Relaxed structures: CoNiSi4

Films of CoNiSi4 with (100) faces were cut to different thicknesses. Each has the bulk's composition, and bare surfaces. Indices refer to the conventional cell of the ordered crystal (Pmmn). On the cubic axes of the simpler crystal in which Co and Ni aren't told apart, (100) is of the type {110}. The in-plane lattice was held at the bulk's, and all atoms relaxed.

The (100) surface of CoNiSi4 (Pmmn), 3.8 Å film, relaxed in PBE (VASP):
12
Lattice="5.3862 0 0 0 7.6146 0 0 0 14.8976" pbc="T T F"
Ni 0 0.949 6.398
Co 0 4.764 6.43
Si 1.412 2.879 6.57
Si 3.974 2.879 6.57
Si 1.418 6.639 6.571
Si 3.968 6.639 6.571
Si 1.275 0.975 8.327
Si 4.111 0.975 8.327
Si 1.281 4.735 8.328
Si 4.105 4.735 8.328
Co 2.693 2.851 8.467
Ni 2.693 6.666 8.5

The (100) surface of CoNiSi4 (Pmmn), 5.7 Å film, relaxed in PBE (VASP):
18
Lattice="5.3862 0 0 0 7.6146 0 0 0 16.7952" pbc="T T F"
Si 1.416 6.64 6.441
Si 3.97 6.64 6.441
Ni 0 0.938 6.511
Si 1.341 2.881 6.535
Si 4.045 2.881 6.535
Co 0 4.773 6.523
Si 1.358 0.951 8.398
Si 4.028 0.951 8.398
Co 2.693 2.85 8.398
Si 1.328 4.763 8.398
Si 4.058 4.763 8.398
Ni 2.693 6.667 8.398
Ni 0 0.938 10.284
Si 1.341 2.881 10.26
Si 4.045 2.881 10.26
Co 0 4.773 10.273
Si 1.416 6.64 10.354
Si 3.97 6.64 10.354

The (100) surface of CoNiSi4 (Pmmn), 7.6 Å film, relaxed in PBE (VASP):
24
Lattice="5.3862 0 0 0 7.6146 0 0 0 18.6928" pbc="T T F"
Ni 0 0.947 6.418
Si 1.425 2.89 6.481
Si 3.961 2.89 6.481
Co 0 4.771 6.467
Si 1.443 6.632 6.481
Si 3.943 6.632 6.481
Si 1.345 0.974 8.304
Si 4.041 0.974 8.304
Si 1.326 4.73 8.341
Si 4.06 4.73 8.341
Co 2.693 2.839 8.461
Ni 2.693 6.672 8.501
Ni 0 0.942 10.192
Co 0 4.776 10.232
Si 1.367 2.885 10.351
Si 4.019 2.885 10.351
Si 1.348 6.641 10.389
Si 4.038 6.641 10.389
Si 1.25 0.982 12.212
Si 4.136 0.982 12.212
Co 2.693 2.843 12.226
Si 1.268 4.725 12.212
Si 4.118 4.725 12.212
Ni 2.693 6.668 12.275
